Relaxed structures: Al2B3As3Sb2

In Al2B3As3Sb2, one Al atom in 10 (site 2 of 2) was replaced by Ga, Ge or Sn. All runs used one cell of 50 atoms, in which the atoms and the lattice relaxed.

Al2B3As3Sb2 (C2), relaxed in r2SCAN:
{"group": "C2", "cell": {"a": 5.276, "b": 27.552, "c": 3.707, "beta": 134.63}, "sites": [["Al", "2b", 0, 0.1494, 0.5], ["Al", "2b", 0, 0.9403, 0.5], ["As", "2a", 0, 0.3854, 0], ["As", "2a", 0, 0.5944, 0], ["As", "2a", 0, 0.8028, 0], ["B", "2b", 0, 0.3438, 0.5], ["B", "2b", 0, 0.5526, 0.5], ["B", "2b", 0, 0.7615, 0.5], ["Sb", "2a", 0, 0.0053, 0], ["Sb", "2a", 0, 0.2144, 0]]}

Al2B3As3Sb2 (started in C2), relaxed in PBEsol (doubtful: it relaxed to a cell whose proportions differ from the given one's by over 8%):
{"group": "Imm2", "cell": {"a": 3.669, "b": 3.74, "c": 27.537}, "sites": [["Al", "2b", 0, 0.5, 0.4398], ["Al", "2b", 0, 0.5, 0.6494], ["As", "2a", 0, 0, 0.3846], ["As", "2a", 0, 0, 0.5941], ["As", "2a", 0, 0, 0.803], ["B", "2b", 0, 0.5, 0.0526], ["B", "2b", 0, 0.5, 0.2621], ["B", "2b", 0, 0.5, 0.8435], ["Sb", "2a", 0, 0, 0.0057], ["Sb", "2a", 0, 0, 0.2153]]}

Al2B3As3Sb2 (started in C2), relaxed in HSE06:
{"group": "Imm2", "cell": {"a": 3.695, "b": 3.74, "c": 27.516}, "sites": [["Al", "2b", 0, 0.5, 0.4406], ["Al", "2b", 0, 0.5, 0.6495], ["As", "2a", 0, 0, 0.3852], ["As", "2a", 0, 0, 0.5941], ["As", "2a", 0, 0, 0.8027], ["B", "2b", 0, 0.5, 0.0526], ["B", "2b", 0, 0.5, 0.2615], ["B", "2b", 0, 0.5, 0.8438], ["Sb", "2a", 0, 0, 0.0055], ["Sb", "2a", 0, 0, 0.2145]]}

Ga substituting for Al (site 2 of 2) in Al2B3As3Sb2 (C2), 1 in 10, relaxed in r2SCAN:
50
Lattice="-3.7536 -7.4119 0 7.5078 -3.7065 0 -1.8771 5.5592 13.7633" pbc="T T T"
Sb 0.001 -7.409 0.148
Sb 3.754 -7.415 0.148
Sb 0.001 -3.714 0.132
Sb 3.754 -3.706 0.144
Sb 0 0.008 0.132
B -1.88 -7.417 1.44
B 1.877 -7.412 1.447
B -1.873 -3.701 1.44
B 1.874 -3.7 1.44
B 5.634 -3.712 1.44
As 1.879 -9.268 2.596
As -1.877 -5.559 2.593
As 1.875 -5.557 2.596
As 5.633 -5.56 2.596
As 1.875 -1.853 2.596
Al -3.753 -5.556 4.112
Al -0.001 -5.562 4.112
Al 3.754 -5.557 4.111
Al 0 -1.853 4.114
Al 3.754 -1.856 4.111
Sb -3.753 -3.703 5.901
Sb 0.001 -3.708 5.901
Sb 3.754 -3.706 5.904
Sb -0.001 0.002 5.901
Sb 3.753 -0.003 5.901
B 1.877 -7.412 7.2
B -1.875 -3.706 7.201
B 1.877 -3.707 7.202
B -1.877 0.001 7.202
B 1.875 0 7.201
As 1.877 -5.562 8.34
As -1.877 -1.855 8.338
As 1.877 -1.851 8.338
As -1.877 1.855 8.34
As 1.877 1.853 8.34
B 0.003 -5.564 9.471
B -3.758 -1.858 9.47
B 0 -1.853 9.464
B 3.758 -1.848 9.47
B -0.003 1.858 9.471
As -3.754 -3.705 10.62
As -0.001 -3.706 10.607
As 3.754 -3.706 10.607
As 0.001 0 10.607
As 3.755 -0.001 10.62
Al -1.873 -3.704 12.124
Al 1.877 -3.701 12.115
Al -1.877 -0.005 12.115
Al 1.873 -0.002 12.124
Ga -1.877 3.706 12.131

Ga substituting for Al (site 2 of 2) in Al2B3As3Sb2 (C2), 1 in 10, relaxed in PBEsol (doubtful: it relaxed to a cell whose proportions differ from the given one's by over 8%):
50
Lattice="-3.7398 -7.3435 0 7.4789 -3.6717 0 -1.8696 5.5076 13.7479" pbc="T T T"
Sb 0 -3.684 0.138
Sb 0 0.012 0.138
Sb 0.001 -7.346 0.159
Sb 3.738 -7.341 0.159
Sb 3.739 -3.672 0.155
B -1.875 -7.349 1.439
B -1.865 -3.666 1.439
B 1.865 -3.667 1.439
B 5.614 -3.677 1.439
B 1.87 -7.344 1.45
As 1.872 -9.183 2.585
As -1.87 -5.508 2.578
As 1.867 -5.504 2.585
As 5.612 -5.508 2.583
As 1.867 -1.836 2.583
Al -3.737 -5.509 4.108
Al -0.003 -5.507 4.108
Al 3.74 -5.506 4.107
Al 0 -1.836 4.111
Al 3.739 -1.837 4.107
Sb -3.738 -3.672 5.917
Sb 0.001 -3.672 5.921
Sb 3.739 -3.672 5.919
Sb -0.001 0.001 5.921
Sb 3.738 0 5.917
B 1.87 -7.344 7.205
B -1.869 -3.673 7.208
B 1.871 -3.673 7.209
B -1.871 0.001 7.209
B 1.869 0.001 7.208
As 1.87 -5.511 8.333
As -1.872 -1.838 8.333
As 1.872 -1.834 8.333
As -1.87 1.839 8.333
As 1.87 1.836 8.336
B 0 -1.836 9.443
B 0.004 -5.513 9.451
B -3.744 -1.842 9.451
B 3.744 -1.83 9.451
B -0.004 1.841 9.451
As -3.742 -3.672 10.589
As 0 -3.671 10.571
As 3.739 -3.672 10.573
As -0.001 -0.001 10.571
As 3.742 0 10.589
Al -1.864 -3.672 12.095
Al 1.87 -3.659 12.089
Al -1.87 -0.013 12.089
Al 1.863 0 12.095
Ga -1.87 3.672 12.107

Ga substituting for Al (site 2 of 2) in Al2B3As3Sb2 (C2), 1 in 10, relaxed in HSE06:
50
Lattice="-3.7402 -7.3904 0 7.4793 -3.6949 0 -1.8696 5.5427 13.7476" pbc="T T T"
Sb 0 -3.705 0.141
Sb 0 0.01 0.141
Sb 0 -7.392 0.153
Sb 3.739 -7.388 0.153
Sb 3.74 -3.695 0.151
B -1.873 -7.395 1.441
B 1.869 -7.39 1.447
B -1.867 -3.691 1.441
B 1.867 -3.69 1.441
B 5.612 -3.7 1.441
As 1.871 -9.24 2.586
As -1.87 -5.543 2.583
As 1.868 -5.54 2.586
As 5.611 -5.543 2.587
As 1.868 -1.847 2.587
Al -3.739 -5.543 4.11
Al -0.001 -5.543 4.11
Al 3.739 -5.542 4.11
Al 0 -1.848 4.112
Al 3.74 -1.848 4.11
Sb -3.739 -3.695 5.896
Sb 0.001 -3.696 5.898
Sb 3.74 -3.695 5.897
Sb -0.001 0.001 5.898
Sb 3.739 0 5.896
B 1.869 -7.39 7.19
B -1.869 -3.696 7.192
B 1.871 -3.696 7.193
B -1.871 0 7.193
B 1.869 0.001 7.192
As 1.87 -5.545 8.324
As -1.871 -1.849 8.324
As 1.871 -1.846 8.324
As -1.87 1.85 8.324
As 1.87 1.848 8.326
B 0.003 -5.547 9.458
B -3.743 -1.852 9.458
B 0 -1.848 9.452
B 3.743 -1.843 9.458
B -0.003 1.852 9.458
As -3.74 -3.695 10.601
As 0 -3.695 10.589
As 3.74 -3.695 10.59
As 0 0 10.589
As 3.74 0 10.601
Al -1.866 -3.696 12.114
Al 1.87 -3.687 12.11
Al -1.87 -0.008 12.11
Al 1.866 0.001 12.114
Ga -1.87 3.695 12.125

Ge substituting for Al (site 2 of 2) in Al2B3As3Sb2 (C2), 1 in 10, relaxed in r2SCAN:
50
Lattice="-3.7527 -7.4497 0 7.5041 -3.7244 0 -1.8757 5.5871 13.74" pbc="T T T"
Sb 0.001 -3.768 0.134
Sb 3.752 -3.725 0.144
Sb -0.001 0.043 0.134
Sb 3.746 -7.459 0.152
Sb 0.005 -7.44 0.152
B -1.873 -7.469 1.444
B -1.88 -3.705 1.444
B 1.881 -3.704 1.446
B 5.623 -3.745 1.446
B 1.876 -7.449 1.46
As 1.88 -9.317 2.593
As -1.876 -5.587 2.583
As 1.872 -5.582 2.593
As 5.632 -5.589 2.594
As 1.872 -1.86 2.594
Al -3.749 -5.586 4.114
Al -0.004 -5.588 4.114
Al 3.75 -5.585 4.112
Al 0 -1.862 4.119
Al 3.753 -1.865 4.112
Sb -3.751 -3.724 5.891
Sb 0.001 -3.726 5.894
Sb 3.752 -3.725 5.891
Sb -0.001 0.001 5.894
Sb 3.751 -0.001 5.891
B 1.876 -7.449 7.191
B -1.875 -3.723 7.195
B 1.879 -3.727 7.194
B -1.879 0.002 7.194
B 1.875 -0.001 7.195
As 1.875 -5.589 8.321
As -1.878 -1.867 8.322
As 1.878 -1.858 8.322
As -1.875 1.864 8.321
As 1.876 1.862 8.328
B -3.765 -1.858 9.447
B 0 -1.862 9.439
B 3.765 -1.867 9.447
B 0.011 -5.58 9.451
B -0.011 1.855 9.451
As -3.731 -3.725 10.582
As -0.011 -3.72 10.574
As 3.752 -3.725 10.577
As 0.01 -0.005 10.574
As 3.731 0 10.582
Al -1.861 -3.718 12.118
Al 1.87 -3.703 12.075
Al -1.871 -0.021 12.075
Al 1.861 -0.006 12.118
Ge -1.876 3.725 12.114

Ge substituting for Al (site 2 of 2) in Al2B3As3Sb2 (C2), 1 in 10, relaxed in PBEsol (doubtful: it relaxed to a cell whose proportions differ from the given one's by over 8%):
50
Lattice="-3.739 -7.3544 0 7.4733 -3.675 0 -1.8671 5.5147 13.7608" pbc="T T T"
Sb 0.001 -3.725 0.146
Sb -0.002 0.049 0.146
Sb 3.731 -7.364 0.167
Sb 0.002 -7.342 0.167
Sb 3.736 -3.676 0.157
B -1.87 -7.369 1.449
B -1.87 -3.662 1.449
B 1.871 -3.661 1.449
B 5.601 -3.69 1.449
B 1.867 -7.353 1.464
As 1.869 -9.197 2.589
As -1.87 -5.516 2.581
As 1.864 -5.509 2.589
As 5.61 -5.515 2.589
As 1.863 -1.837 2.589
Al -3.736 -5.516 4.118
Al -0.004 -5.515 4.118
Al 3.736 -5.512 4.115
Al 0 -1.838 4.122
Al 3.736 -1.839 4.115
Sb -3.737 -3.677 5.924
Sb 0 -3.677 5.928
Sb 3.736 -3.676 5.924
Sb -0.001 0.001 5.928
Sb 3.736 0 5.924
B 1.867 -7.353 7.213
B -1.869 -3.676 7.216
B 1.871 -3.678 7.216
B -1.872 0.001 7.216
B 1.868 0 7.216
As 1.866 -5.517 8.337
As -1.871 -1.842 8.338
As 1.87 -1.835 8.338
As -1.867 1.84 8.337
As 1.869 1.839 8.343
B -3.748 -1.837 9.45
B 0 -1.838 9.444
B 3.747 -1.84 9.45
B 0.007 -5.511 9.454
B -0.008 1.834 9.454
As -3.71 -3.677 10.574
As -0.013 -3.672 10.573
As 3.736 -3.676 10.573
As 0.012 -0.004 10.573
As 3.709 0 10.574
Al -1.856 -3.669 12.126
Al 1.862 -3.654 12.084
Al -1.863 -0.023 12.084
Al 1.855 -0.008 12.126
Ge -1.868 3.676 12.115

Ge substituting for Al (site 2 of 2) in Al2B3As3Sb2 (C2), 1 in 10, relaxed in HSE06:
50
Lattice="-3.7422 -7.4013 0 7.4788 -3.698 0 -1.8683 5.5497 13.7403" pbc="T T T"
Sb 0 -3.74 0.144
Sb -0.001 0.04 0.144
Sb 0.003 -7.391 0.158
Sb 3.733 -7.409 0.158
Sb 3.739 -3.699 0.151
B -1.869 -7.417 1.444
B -1.874 -3.684 1.444
B 1.873 -3.682 1.446
B 5.605 -3.716 1.446
B 1.868 -7.4 1.457
As 1.87 -9.255 2.588
As -1.872 -5.551 2.58
As 5.612 -5.551 2.59
As 1.865 -5.544 2.588
As 1.866 -1.847 2.59
Al -3.739 -5.551 4.117
Al -0.004 -5.55 4.117
Al 3.737 -5.547 4.116
Al -0.001 -1.85 4.122
Al 3.741 -1.851 4.116
Sb -3.74 -3.701 5.899
Sb 0 -3.701 5.902
Sb 3.739 -3.699 5.899
Sb -0.001 0 5.902
Sb 3.739 0.001 5.899
B 1.868 -7.4 7.192
B -1.87 -3.7 7.195
B 1.872 -3.701 7.194
B -1.873 0.001 7.194
B 1.869 -0.001 7.195
As 1.868 -5.551 8.318
As -1.872 -1.855 8.32
As 1.871 -1.846 8.32
As -1.869 1.851 8.318
As 1.871 1.851 8.325
B 0.007 -5.544 9.446
B -0.001 -1.85 9.437
B 3.75 -1.853 9.442
B -3.751 -1.847 9.442
B -0.008 1.844 9.446
As -3.717 -3.701 10.572
As -0.011 -3.696 10.57
As 3.739 -3.699 10.571
As 0.01 -0.004 10.57
As 3.716 0.001 10.572
Al -1.858 -3.694 12.118
Al 1.864 -3.682 12.079
Al -1.865 -0.018 12.079
Al 1.856 -0.006 12.118
Ge -1.869 3.7 12.109

Sn substituting for Al (site 2 of 2) in Al2B3As3Sb2 (C2), 1 in 10, relaxed in r2SCAN:
50
Lattice="-3.7615 -7.4831 0 7.5222 -3.7411 0 -1.8804 5.6121 13.7808" pbc="T T T"
Sb 0 -7.493 0.145
Sb 3.761 -7.473 0.145
Sb -3.762 -7.355 0.219
Sb 0 -3.869 0.219
Sb 3.761 -3.741 0.151
B -1.862 -7.488 1.481
B 1.88 -7.483 1.457
B -1.9 -3.736 1.481
B 1.9 -3.743 1.483
B 5.622 -3.74 1.483
As 1.873 -9.344 2.614
As -1.881 -5.612 2.626
As 1.887 -5.622 2.614
As 5.642 -5.61 2.612
As 1.88 -1.872 2.612
Al -3.769 -5.612 4.136
Al 0.008 -5.613 4.136
Al 3.765 -5.613 4.135
Al 0 -1.871 4.133
Al 3.757 -1.869 4.135
Sb -3.763 -3.741 5.909
Sb 0 -3.742 5.906
Sb 3.761 -3.741 5.908
Sb 0 0 5.906
Sb 3.763 -0.001 5.909
B 1.88 -7.483 7.211
B -1.882 -3.737 7.203
B 1.878 -3.746 7.206
B -1.878 0.005 7.206
B 1.882 -0.005 7.203
As 1.881 -5.613 8.336
As -1.874 -1.865 8.33
As 1.874 -1.876 8.33
As -1.881 1.872 8.336
As 1.881 1.871 8.322
B -0.003 -5.597 9.448
B -3.755 -1.855 9.449
B 3.754 -1.886 9.449
B 0.003 1.855 9.448
B 0 -1.871 9.463
As -3.657 -3.743 10.539
As 3.657 0.001 10.539
As 0.006 -3.742 10.598
As 3.761 -3.741 10.603
As -0.006 0 10.598
Al -1.843 -3.75 12.149
Al 1.883 -3.708 12.116
Al -1.883 -0.033 12.116
Al 1.843 0.009 12.149
Sn -1.88 3.741 12.163

Sn substituting for Al (site 2 of 2) in Al2B3As3Sb2 (C2), 1 in 10, relaxed in PBEsol (doubtful: it relaxed to a cell whose proportions differ from the given one's by over 8%):
50
Lattice="-3.7472 -7.4023 0 7.4892 -3.6985 0 -1.871 5.5504 13.7775" pbc="T T T"
Sb -0.003 -7.409 0.156
Sb 3.744 -7.392 0.156
Sb -3.748 -7.269 0.229
Sb 0 -3.834 0.229
Sb 3.744 -3.7 0.161
B -1.856 -7.406 1.482
B 1.87 -7.401 1.457
B -1.892 -3.697 1.482
B 1.891 -3.7 1.483
B 5.597 -3.699 1.483
As 1.862 -9.241 2.605
As -1.874 -5.551 2.619
As 1.879 -5.56 2.605
As 5.616 -5.548 2.604
As 1.872 -1.851 2.604
Al -3.756 -5.552 4.136
Al 0.008 -5.551 4.136
Al 3.747 -5.552 4.137
Al -0.001 -1.85 4.132
Al 3.741 -1.847 4.137
Sb -3.749 -3.702 5.929
Sb -0.001 -3.7 5.926
Sb 3.744 -3.7 5.929
Sb 0 0 5.926
Sb 3.748 0.001 5.929
B 1.87 -7.401 7.221
B -1.875 -3.696 7.212
B 1.869 -3.705 7.216
B -1.87 0.005 7.216
B 1.874 -0.004 7.212
As 1.871 -5.552 8.337
As 1.865 -1.855 8.331
As -1.866 -1.846 8.331
As -1.872 1.851 8.337
As 1.873 1.851 8.323
B -0.005 -5.537 9.435
B 3.738 -1.863 9.436
B -3.739 -1.837 9.436
B 0.004 1.837 9.435
B -0.001 -1.85 9.451
As -3.636 -3.702 10.516
As 3.635 0.002 10.516
As 0.004 -3.702 10.577
As 3.744 -3.7 10.578
As -0.005 0.001 10.577
Al -1.836 -3.708 12.137
Al 1.875 -3.668 12.102
Al -1.876 -0.033 12.102
Al 1.835 0.007 12.137
Sn -1.872 3.7 12.146

Sn substituting for Al (site 2 of 2) in Al2B3As3Sb2 (C2), 1 in 10, relaxed in HSE06:
50
Lattice="-3.7506 -7.4342 0 7.4971 -3.715 0 -1.8733 5.5746 13.7758" pbc="T T T"
Sb -0.001 -7.443 0.152
Sb 3.747 -7.423 0.152
Sb -3.751 -7.312 0.222
Sb 0 -3.839 0.222
Sb 3.748 -3.716 0.154
B -1.858 -7.438 1.478
B 1.873 -7.433 1.456
B -1.893 -3.713 1.478
B 1.893 -3.716 1.478
B 5.603 -3.715 1.478
As 1.865 -9.283 2.608
As -1.876 -5.575 2.621
As 1.881 -5.583 2.608
As 5.623 -5.572 2.607
As 1.874 -1.859 2.607
Al -3.759 -5.576 4.138
Al 0.007 -5.575 4.138
Al 3.751 -5.576 4.138
Al 0 -1.858 4.134
Al 3.745 -1.856 4.138
Sb -3.752 -3.717 5.915
Sb -0.001 -3.716 5.912
Sb 3.748 -3.716 5.915
Sb 0 0 5.912
Sb 3.751 0 5.915
B 1.873 -7.433 7.21
B -1.877 -3.712 7.202
B 1.871 -3.72 7.205
B -1.872 0.004 7.205
B 1.876 -0.004 7.202
As 1.873 -5.575 8.331
As -1.869 -1.854 8.326
As 1.868 -1.863 8.326
As -1.874 1.859 8.331
As 1.875 1.859 8.319
B -0.004 -5.561 9.441
B 3.742 -1.873 9.441
B -3.743 -1.844 9.441
B 0.004 1.844 9.441
B 0 -1.858 9.456
As -3.647 -3.718 10.53
As 3.647 0.001 10.53
As 0.005 -3.718 10.59
As 3.748 -3.716 10.592
As -0.006 0.001 10.59
Al -1.839 -3.723 12.144
Al 1.877 -3.684 12.113
Al -1.878 -0.033 12.113
Al 1.838 0.006 12.144
Sn -1.874 3.716 12.154
